CaLa2Zn (P4mm)

The starting structure is a calculated one from the Alexandria database (agm003173618).

How was it computed?
r2SCAN: meta-GGA DFT (our DFT code), gave the structure
PBEsol: plane-wave DFT (our DFT code), relaxed for itself

Computing times, on virtual CPUs of a shared AMD EPYC server
Method | k-points | One run
r2SCAN (our DFT code) | 10×10×4 | 50 s on 1 CPU
r2SCAN (VASP) | 10×10×4 | not given
PBEsol (our DFT code) | 10×10×4 | 37 s on 1 CPU
SCAN (VASP) | 10×10×4 | not given
HSE06 (our DFT code) | 8×8×3 | 64 s on 2 CPUs
HISS (our DFT code) | 8×8×3 | 70 s on 2 CPUs
One run is the wall time to compute the 4-atom cell from scratch, at fixed geometry with those k-points, plus any analysis of its bands, orbitals and charges, which differs between methods.

The plasma energy is the unscreened one, from the bands' slopes on the Fermi surface, which was sampled on a fine grid of its own, and not on the k-mesh. It is not the plasmon's energy, which is shifted by transitions between bands. Among metals that have been measured, Drude fits to optical data mostly come within 10% of such values for simple and noble metals. They are up to about 40% lower for transition metals and their compounds, and lower still for strongly correlated ones. The mean over directions is a root mean square. The product ρλ of resistivity and mean free path follows from the Fermi surface alone, which was sampled on a fine grid of its own, and not on the k-mesh. It assumes one mean free path λ for all electrons, and gives neither ρ nor λ by itself. The smaller it is, the less resistivity a thin film's or wire's surfaces add. As a guide to real films it is rough: among metals that have been measured, fits to resistivity against thickness match it for some, and are larger for most, at times tenfold. The mean over directions is a harmonic one.

Where are the atoms?
The crystal is tetragonal (P4mm). Its primitive cell in POSCAR format:
CaLa2Zn
1.0
3.7042 0 0
0 3.7042 0
0 0 9.3665
Ca Zn La
1 1 2
Direct
0 0 0.0048
0.5 0.5 0.197
0 0 0.3966
0.5 0.5 0.6763

What is known of its stability?
At 0 K, PBEsol finds no imaginary vibration in a supercell of 128 atoms.

What does the calculation predict?
Method | Formation energy (eV/atom) | Volume per atom (Å³) | Drude plasma energy (mean over directions), in eV | Resistivity times mean free path, ρλ (mean over directions), in 10⁻¹⁶ Ω m²
r2SCAN | −0.120 | 32.13 | 3.61 | 14.3
PBEsol | −0.098 | 30.00 | 3.74 | 14.6

It has no band gap in r2SCAN, and the states at the Fermi level are mainly La d. It has none in HSE06 or HISS either.